Relaxed structures: BaMg5Pt2

Films of BaMg5Pt2 with (010) faces were cut to different thicknesses. Each has the bulk's composition, and bare surfaces. Indices refer to the conventional cell of the ordered crystal (Immm). The in-plane lattice was held at the bulk's, and all atoms relaxed.

BaMg5Pt2 (Immm), relaxed in r2SCAN+SOC:
{"group": "Immm", "cell": {"a": 4.376, "b": 8.126, "c": 10.599}, "sites": [["Ba", "2a", 0, 0, 0], ["Mg", "2d", 0, 0.5, 0], ["Mg", "8l", 0, 0.1823, 0.3278], ["Pt", "4j", 0, 0.5, 0.2437]]}

The (010) surface of BaMg5Pt2 (Immm), 4.1 Å film, relaxed in r2SCAN:
8
Lattice="10.6045 0 0 0 4.3674 0 0 0 15.984" pbc="T T F"
Mg 1.896 2.184 6.574
Mg 8.709 2.184 6.574
Mg 0 0 7.992
Pt 2.559 0 7.992
Pt 8.045 0 7.992
Ba 5.302 2.184 7.992
Mg 1.896 2.184 9.41
Mg 8.709 2.184 9.41

The (010) surface of BaMg5Pt2 (Immm), 4.1 Å film, relaxed in PBEsol:
8
Lattice="10.4514 0 0 0 4.3237 0 0 0 15.984" pbc="T T F"
Mg 1.864 2.162 6.562
Mg 8.587 2.162 6.562
Mg 0 0 7.992
Pt 2.572 0 7.992
Pt 7.879 0 7.992
Ba 5.226 2.162 7.992
Mg 1.864 2.162 9.422
Mg 8.587 2.162 9.422

The (010) surface of BaMg5Pt2 (Immm), 4.1 Å film, relaxed in r2SCAN+SOC:
8
Lattice="10.5959 0 0 0 4.3745 0 0 0 15.984" pbc="T T F"
Mg 1.914 2.187 6.58
Mg 8.682 2.187 6.58
Mg 0 0 7.992
Pt 2.558 0 7.992
Pt 8.038 0 7.992
Ba 5.298 2.187 7.992
Mg 1.914 2.187 9.404
Mg 8.682 2.187 9.404

The (010) surface of BaMg5Pt2 (Immm), 8.2 Å film, relaxed in r2SCAN:
16
Lattice="10.6045 0 0 0 4.3674 0 0 0 20.0602" pbc="T T F"
Mg 1.909 2.184 6.57
Mg 8.695 2.184 6.57
Mg 0 0 7.913
Ba 5.302 2.184 7.903
Pt 2.567 0 8.027
Pt 8.037 0 8.027
Mg 1.812 2.184 9.511
Mg 8.792 2.184 9.511
Mg 3.49 0 10.55
Mg 7.115 0 10.55
Pt 2.735 2.184 12.034
Pt 7.869 2.184 12.034
Mg 5.302 2.184 12.147
Ba 0 0 12.157
Mg 3.393 0 13.49
Mg 7.211 0 13.49

The (010) surface of BaMg5Pt2 (Immm), 8.2 Å film, relaxed in PBEsol:
16
Lattice="10.4514 0 0 0 4.3237 0 0 0 20.0602" pbc="T T F"
Mg 1.915 2.162 6.55
Mg 8.536 2.162 6.55
Mg 0 0 7.89
Pt 2.576 0 8.024
Pt 7.875 0 8.024
Ba 5.226 2.162 7.955
Mg 1.764 2.162 9.504
Mg 8.687 2.162 9.504
Mg 3.462 0 10.556
Mg 6.99 0 10.556
Pt 2.649 2.162 12.037
Pt 7.802 2.162 12.037
Ba 0 0 12.105
Mg 5.226 2.162 12.17
Mg 3.311 0 13.51
Mg 7.141 0 13.51

The (010) surface of BaMg5Pt2 (Immm), 8.2 Å film, relaxed in r2SCAN+SOC:
16
Lattice="10.5959 0 0 0 4.3745 0 0 0 20.0602" pbc="T T F"
Mg 1.923 2.187 6.582
Mg 8.673 2.187 6.582
Mg 0 0 7.914
Ba 5.298 2.187 7.909
Pt 2.566 0 8.026
Pt 8.03 0 8.026
Mg 1.819 2.187 9.51
Mg 8.777 2.187 9.51
Mg 3.479 0 10.55
Mg 7.117 0 10.55
Pt 2.732 2.187 12.034
Pt 7.864 2.187 12.034
Mg 5.298 2.187 12.146
Ba 0 0 12.151
Mg 3.375 0 13.478
Mg 7.221 0 13.478

The (010) surface of BaMg5Pt2 (Immm), 12.2 Å film, relaxed in r2SCAN+SOC:
24
Lattice="10.5959 0 0 0 4.3745 0 0 0 24.1365" pbc="T T F"
Mg 1.876 2.187 6.621
Mg 8.72 2.187 6.621
Ba 5.298 2.187 7.899
Mg 0 0 7.963
Pt 2.564 0 8.054
Pt 8.032 0 8.054
Mg 1.824 2.187 9.522
Mg 8.772 2.187 9.522
Mg 3.51 0 10.576
Mg 7.086 0 10.576
Ba 0 0 12.068
Pt 2.723 2.187 12.068
Mg 5.298 2.187 12.068
Pt 7.873 2.187 12.068
Mg 3.51 0 13.561
Mg 7.086 0 13.561
Mg 1.824 2.187 14.615
Mg 8.772 2.187 14.615
Pt 2.564 0 16.082
Pt 8.032 0 16.082
Mg 0 0 16.174
Ba 5.298 2.187 16.238
Mg 1.876 2.187 17.516
Mg 8.72 2.187 17.516
